Computed properties of K4Se3S (P3m1)

K4Se3S was derived from NaSe (P63/mmc) by replacing 25% of the Se by S in an ordered pattern, then replacing Na by K.

The geometry is from HSE06 (our DFT code, 420 eV cutoff) under symmetry constraints. Values from r2SCAN (our DFT code) and the machine-learned potential MACE-MPA-0 follow a separate relaxation.

Computing times, on virtual CPUs of a shared AMD EPYC server
Method | k-points | One run
HSE06 (our DFT code) | 6×6×2 | 1.7 min on 2 CPUs
r2SCAN (our DFT code) | 6×6×2 | 40 s on 1 CPU
MS2 (VASP) | 6×6×2 | not given
PBE0 (our DFT code) | 5×5×2 | 63 s on 2 CPUs
MACE-MPA-0 | n/a | under 1 s on 1 CPU
One run is the wall time to compute the 8-atom cell from scratch, at fixed geometry with those k-points, plus any analysis of its bands, orbitals and charges, which differs between methods. Semilocal runs correct the energies, forces and stresses of PBE0 (our DFT code) for a coarse k-mesh, and a single run's time leaves them out.

The formation energy's elemental references include the S8 molecule.

data_K4Se3S
_symmetry_space_group_name_H-M 'P3m1'
_symmetry_Int_Tables_number 156
_cell_length_a 5.228
_cell_length_b 5.228
_cell_length_c 11.434
_cell_angle_alpha 90
_cell_angle_beta 90
_cell_angle_gamma 120
loop_
_atom_site_label
_atom_site_fract_x
_atom_site_fract_y
_atom_site_fract_z
K1 0 0 0.9981
K2 0 0 0.5069
K3 0.3333 0.6667 0.2537
K4 0.6667 0.3333 0.7398
S1 0.3333 0.6667 0.6487
Se1 0.6667 0.3333 0.3581
Se2 0.6667 0.3333 0.1471
Se3 0.3333 0.6667 0.8478

Property | HSE06 | r2SCAN | MACE-MPA-0
Band gap (eV) | 2.08 | 1.40 | n/a
Formation energy (eV/atom) | −1.032 | −1.111 | −0.924
Volume per atom (Å³) | 33.83 | 33.06 | 34.88
Bulk modulus (GPa) | n/a | n/a | 14
Harmonic-mean electron mass (m_e) | n/a | 0.546 | n/a

In HSE06 the gap is direct. HLE16 in the program VASP disagrees on the harmonic-mean electron mass, giving 0.931 m_e. PBE0 typically makes a semiconductor's gap 0.5 eV too wide. The hybrid PBE0 in our DFT code disagrees on the band gap, giving 2.78 eV.

At 0 K, HSE06 finds no imaginary vibration at the zone centre.